RhCo2CuAl2 (P-4m2)

RhCo2CuAl2 was derived from IrCo2CuAl2 (P-4m2; itself made from Al2Cu by substitution) by replacing Ir by Rh.

How was it computed?
Structure relaxed by PBEsol in the program VASP. Relaxed separately: the machine-learned potential PET-OMat-S.

Computing times, on virtual CPUs of a shared server
Method | k-points | One run
PBEsol (VASP) | 8×8×3 | 2.2 min on 8 CPUs
PET-OMat-S | n/a | under 1 s on 1 CPU
One run is the wall time to compute the 12-atom cell from scratch, at fixed geometry with those k-points, plus any analysis of its bands, orbitals and charges, which differs between methods.

A machine-learned potential finds that this structure, once disturbed, distorts and gains at least 220 meV per atom. The density of states is a broadened average over interpolated bands, and can be 20% or more from the value at the Fermi level itself. The spins were started parallel, and another order may lie lower.

Where are the atoms?
Tetragonal, P-4m2 (No. 115), with a = 4.116 Å, c = 10.524 Å
Al 2g (1/2, 0, 0.0058), 2g (0, 1/2, 0.2667)
Co 2g (1/2, 0, 0.2688), 2g (1/2, 0, 0.4902)
Cu 2e (0, 0, 0.3840)
Rh 2e (0, 0, 0.1331)

What is known of its stability?
At 0 K, PET-OMat-S finds it unstable, with imaginary vibration at the zone centre (down to 115i cm⁻¹). In PBEsol it is unstable against its elements.

What does the calculation predict?
Property | PBEsol | PET-OMat-S
Formation energy (eV/atom) | 0.109 | 0.057
Spin moment per atom (μB) | 0.55 | n/a
Volume per atom (Å³) | 14.85 | 15.41
Density of states within 0.4 eV of E_F (states/eV per atom) | 1.02 | n/a

It has no band gap in PBEsol, and the states at the Fermi level are mainly Co d. Local-orbital PBE in the program CP2K has no result, as it didn't converge within the allowed steps.